Relaxed structures: LaY5Al4

Films of LaY5Al4 were cut with (110) or (101) faces. Each has the bulk's composition, and bare surfaces. Indices refer to the conventional cell of the ordered crystal (P4/mmm). The in-plane lattice was held at the bulk's, and all atoms relaxed.

LaY5Al4 (P4/mmm), relaxed in r2SCAN+rVV10:
{"group": "P4/mmm", "cell": {"a": 3.575, "c": 20.043}, "sites": [["Al", "2g", 0, 0, 0.2269], ["Al", "2g", 0, 0, 0.4095], ["La", "1a", 0, 0, 0], ["Y", "1d", 0.5, 0.5, 0.5], ["Y", "2h", 0.5, 0.5, 0.1373], ["Y", "2h", 0.5, 0.5, 0.3193]]}

The (110) surface of LaY5Al4 (P4/mmm), 10.0 Å film, relaxed in r2SCAN:
40
Lattice="20.1477 0 0 0 5.0727 0 0 0 20.5248" pbc="T T F"
Y 10.074 0 6.246
Y 6.425 0 6.297
Y 13.723 0 6.297
Y 2.806 0 6.513
Y 17.341 0 6.513
Al 4.605 2.536 6.554
Al 8.267 2.536 6.581
Al 11.881 2.536 6.581
Al 15.542 2.536 6.554
La 0 2.536 6.677
La 0 0 8.825
Al 8.267 0 8.77
Al 11.88 0 8.77
Al 4.605 0 8.911
Al 15.542 0 8.911
Y 2.729 2.536 9.053
Y 6.448 2.536 9.099
Y 10.074 2.536 9.128
Y 13.7 2.536 9.099
Y 17.418 2.536 9.053
Y 6.448 0 11.426
Y 10.074 0 11.397
Y 13.7 0 11.426
Y 2.729 0 11.472
Y 17.418 0 11.472
Al 4.605 2.536 11.614
Al 15.542 2.536 11.614
La 0 2.536 11.7
Al 8.267 2.536 11.754
Al 11.88 2.536 11.754
La 0 0 13.848
Al 8.267 0 13.943
Al 11.881 0 13.943
Al 4.605 0 13.971
Al 15.542 0 13.971
Y 2.806 2.536 14.012
Y 17.341 2.536 14.012
Y 6.425 2.536 14.228
Y 13.723 2.536 14.228
Y 10.074 2.536 14.279

The (110) surface of LaY5Al4 (P4/mmm), 10.0 Å film, relaxed in PBEsol:
40
Lattice="19.6352 0 0 0 5.0164 0 0 0 20.5248" pbc="T T F"
Y 6.222 0 6.336
Y 9.818 0 6.275
Y 13.413 0 6.336
Y 2.657 0 6.543
Y 16.978 0 6.543
Al 4.44 2.508 6.617
Al 8.036 2.508 6.622
Al 11.599 2.508 6.622
Al 15.196 2.508 6.617
La 0 2.508 6.71
Al 8.043 0 8.777
Al 11.592 0 8.777
La 0 0 8.871
Al 4.423 0 8.917
Al 15.212 0 8.917
Y 2.563 2.508 9.085
Y 6.248 2.508 9.124
Y 9.818 2.508 9.143
Y 13.387 2.508 9.124
Y 17.072 2.508 9.085
Y 2.563 0 11.44
Y 6.248 0 11.401
Y 9.818 0 11.382
Y 13.387 0 11.401
Y 17.072 0 11.44
Al 4.423 2.508 11.608
Al 15.212 2.508 11.608
La 0 2.508 11.654
Al 8.043 2.508 11.747
Al 11.592 2.508 11.747
La 0 0 13.815
Al 4.44 0 13.908
Al 8.036 0 13.903
Al 11.599 0 13.903
Al 15.196 0 13.908
Y 2.657 2.508 13.981
Y 16.978 2.508 13.981
Y 6.222 2.508 14.189
Y 9.818 2.508 14.25
Y 13.413 2.508 14.189

The (110) surface of LaY5Al4 (P4/mmm), 10.0 Å film, relaxed in r2SCAN+rVV10:
40
Lattice="20.0459 0 0 0 5.0547 0 0 0 20.5248" pbc="T T F"
Y 10.023 0 6.241
Y 6.382 0 6.293
Y 13.664 0 6.293
Y 2.767 0 6.509
Y 17.279 0 6.509
Al 4.568 2.527 6.571
Al 8.221 2.527 6.595
Al 11.825 2.527 6.595
Al 15.478 2.527 6.571
La 0 2.527 6.694
La 0 0 8.833
Al 8.222 0 8.764
Al 11.824 0 8.764
Al 4.567 0 8.901
Al 15.479 0 8.901
Y 2.698 2.527 9.065
Y 6.407 2.527 9.108
Y 10.023 2.527 9.135
Y 13.639 2.527 9.108
Y 17.348 2.527 9.065
Y 6.407 0 11.417
Y 10.023 0 11.39
Y 13.639 0 11.417
Y 2.698 0 11.46
Y 17.348 0 11.46
Al 4.567 2.527 11.623
Al 15.479 2.527 11.623
La 0 2.527 11.692
Al 8.222 2.527 11.76
Al 11.824 2.527 11.76
La 0 0 13.831
Al 8.221 0 13.93
Al 11.825 0 13.93
Al 4.568 0 13.954
Al 15.478 0 13.954
Y 2.767 2.527 14.016
Y 17.279 2.527 14.016
Y 6.382 2.527 14.231
Y 13.664 2.527 14.231
Y 10.023 2.527 14.284

The (101) surface of LaY5Al4 (P4/mmm), 10.5 Å film, relaxed in r2SCAN:
30
Lattice="20.4645 0 0 0 3.5869 0 0 0 22.8321" pbc="T T F"
Al 11.952 0 6.735
Y 2.437 1.793 6.732
Al 15.112 0 7.283
Y 5.885 1.793 7.378
Y 9.645 1.793 7.486
La 19.785 0 7.697
Y 13.206 1.793 8.796
Al 3.805 0 8.869
Al 7.69 0 9.145
Y 16.698 1.793 9.216
Al 10.855 0 9.724
Y 1.519 1.793 10.025
Y 5.551 1.793 10.806
Al 14.686 0 10.949
La 19.171 0 11.416
Y 8.939 1.793 11.416
Al 3.192 0 11.883
Y 12.327 1.793 12.027
Y 16.359 1.793 12.807
Al 7.023 0 13.108
Y 1.18 1.793 13.616
Al 10.187 0 13.687
Al 14.073 0 13.963
Y 4.672 1.793 14.036
La 18.557 0 15.135
Y 8.232 1.793 15.346
Al 2.766 0 15.549
Y 11.993 1.793 15.454
Al 5.926 0 16.097
Y 15.441 1.793 16.1

The (101) surface of LaY5Al4 (P4/mmm), 10.5 Å film, relaxed in PBEsol:
30
Lattice="19.9531 0 0 0 3.5471 0 0 0 22.8321" pbc="T T F"
Al 11.749 0 6.765
Y 2.32 1.774 6.755
Al 14.858 0 7.348
Y 5.73 1.774 7.381
Y 9.439 1.774 7.546
La 19.222 0 7.738
Y 12.949 1.774 8.839
Al 3.675 0 8.851
Al 7.482 0 9.165
Y 16.392 1.774 9.296
Al 10.63 0 9.774
Y 1.403 1.774 9.988
Y 5.371 1.774 10.786
Al 14.393 0 10.981
La 18.692 0 11.416
Y 8.715 1.774 11.416
Al 3.038 0 11.851
Y 12.06 1.774 12.046
Y 16.028 1.774 12.844
Al 6.801 0 13.058
Y 1.039 1.774 13.536
Al 9.949 0 13.667
Al 13.756 0 13.981
Y 4.482 1.774 13.993
La 18.162 0 15.094
Y 7.992 1.774 15.286
Al 2.573 0 15.484
Y 11.701 1.774 15.451
Al 5.682 0 16.067
Y 15.111 1.774 16.077

The (101) surface of LaY5Al4 (P4/mmm), 10.5 Å film, relaxed in r2SCAN+rVV10:
30
Lattice="20.362 0 0 0 3.5742 0 0 0 22.8321" pbc="T T F"
Al 11.923 0 6.737
Y 2.413 1.787 6.729
Al 15.072 0 7.292
Y 5.856 1.787 7.373
Y 9.608 1.787 7.481
La 19.646 0 7.696
Y 13.162 1.787 8.811
Al 3.779 0 8.868
Al 7.659 0 9.145
Y 16.633 1.787 9.243
Al 10.806 0 9.725
Y 1.486 1.787 10.004
Y 5.522 1.787 10.8
Al 14.628 0 10.975
La 19.075 0 11.416
Y 8.894 1.787 11.416
Al 3.16 0 11.857
Y 12.266 1.787 12.032
Y 16.303 1.787 12.828
Al 6.982 0 13.107
Y 1.155 1.787 13.59
Al 10.129 0 13.687
Al 14.009 0 13.964
Y 4.626 1.787 14.022
La 18.505 0 15.136
Y 8.181 1.787 15.351
Al 2.716 0 15.541
Y 11.932 1.787 15.459
Al 5.865 0 16.095
Y 15.375 1.787 16.104
